Computed properties of Ti3Se5 (C2/c)

This crystal was derived from Ti3O5 (C2/c) by replacing O by Se.

Method
We optimised the atoms and lattice with plane-wave r2SCAN in VASP, keeping the symmetry. For comparison we relaxed it with PBEsol (VASP) and the machine-learned potential MACE-MPA-0.

Computing times, on virtual CPUs of a shared Intel Xeon server
Method | k-points | One run
r2SCAN (VASP) | 6×6×4 | not given
r2SCAN (GPAW) | 6×6×4 | 22 min on 8 CPUs
PBEsol (VASP) | 6×6×4 | not given
MS2 (VASP) | 6×6×4 | not given
MVS (VASP) | 6×6×4 | not given
MACE-MPA-0 | n/a | under 1 s on 1 CPU
One run is the wall time to compute the 16-atom cell from scratch, at fixed geometry with those k-points, plus any analysis of its bands, orbitals and charges, which differs between methods.

The density of states is a broadened average over interpolated bands, and can be 20% or more from the value at the Fermi level itself. A review of the runs doubts the density of states from r2SCAN (VASP), PBEsol (VASP), MS2 (VASP) and MVS (VASP), as the average over energy may be far from the value at the Fermi level itself, and can even change the other way.

Structure
data_Ti3Se5
_symmetry_space_group_name_H-M 'C2/c'
_symmetry_Int_Tables_number 15
_cell_length_a 12.262
_cell_length_b 6.239
_cell_length_c 9.451
_cell_angle_alpha 90
_cell_angle_beta 112.14
_cell_angle_gamma 90
loop_
_atom_site_label
_atom_site_fract_x
_atom_site_fract_y
_atom_site_fract_z
Se1 0 0.1735 0.75
Se2 0.1063 0.328 0.4492
Se3 0.1996 0.1633 0.1502
Ti1 0 0 0
Ti2 0.0978 0.4931 0.1842

Properties
Property | Method and value
Formation energy (eV/atom) | r2SCAN gives −1.283, PBEsol gives −1.152, MACE-MPA-0 gives −1.114
Volume per atom (Å³) | r2SCAN gives 20.93, PBEsol gives 19.83, MACE-MPA-0 gives 21.27
Bulk modulus (GPa) | MACE-MPA-0 gives 52
Density of states within 0.4 eV of E_F (states/eV per atom) | r2SCAN gives 0.68, PBEsol gives 0.63

It has no band gap in r2SCAN, and the states at the Fermi level are mainly Ti d. The tight-binding model GFN1-xTB disagrees on the density of states within 0.4 eV of E_F, giving 2.43 states/eV per atom. M11-L in the program VASP has no result, as it failed a test of convergence. The hybrid HSE06 in the program VASP has no result, as it failed a test of convergence.

Stability
At 0 K, MACE-MPA-0 finds no imaginary vibration in a supercell of 64 atoms.